Relaxed structures: CdZnHg2Te4

A uniaxial stress strained CdZnHg2Te4 along [001]. Positive strain is tensile. The atoms and the rest of the lattice relaxed, so that the only stress is the imposed one.

CdZnHg2Te4 (P-42m), relaxed in PBEsol (Quantum ESPRESSO):
{"group": "P-42m", "cell": {"a": 6.407, "c": 6.401}, "sites": [["Cd", "1a", 0, 0, 0], ["Hg", "2f", 0, 0.5, 0.5], ["Te", "4n", 0.2605, 0.2605, 0.7619], ["Zn", "1d", 0.5, 0.5, 0]]}

CdZnHg2Te4 (P-42m), +1% uniaxial strain along [001], relaxed in PBEsol (Quantum ESPRESSO):
{"group": "P-42m", "cell": {"a": 6.381, "c": 6.465}, "sites": [["Cd", "1a", 0, 0, 0], ["Hg", "2f", 0, 0.5, 0.5], ["Te", "4n", 0.2605, 0.2605, 0.7618], ["Zn", "1d", 0.5, 0.5, 0]]}

CdZnHg2Te4 (P-42m), +2% uniaxial strain along [001], relaxed in PBEsol (Quantum ESPRESSO):
{"group": "P-42m", "cell": {"a": 6.354, "c": 6.529}, "sites": [["Cd", "1a", 0, 0, 0], ["Hg", "2f", 0, 0.5, 0.5], ["Te", "4n", 0.2605, 0.2605, 0.7617], ["Zn", "1d", 0.5, 0.5, 0]]}

CdZnHg2Te4 (P-42m), +3% uniaxial strain along [001], relaxed in PBEsol (Quantum ESPRESSO):
{"group": "P-42m", "cell": {"a": 6.329, "c": 6.593}, "sites": [["Cd", "1a", 0, 0, 0], ["Hg", "2f", 0, 0.5, 0.5], ["Te", "4n", 0.2605, 0.2605, 0.7616], ["Zn", "1d", 0.5, 0.5, 0]]}

CdZnHg2Te4 (P-42m), +3% uniaxial strain along [001], other dimensions held, relaxed in PBEsol (Quantum ESPRESSO):
{"group": "P-42m", "cell": {"a": 6.407, "c": 6.593}, "sites": [["Cd", "1a", 0, 0, 0], ["Hg", "2f", 0, 0.5, 0.5], ["Te", "4n", 0.2604, 0.2604, 0.7615], ["Zn", "1d", 0.5, 0.5, 0]]}
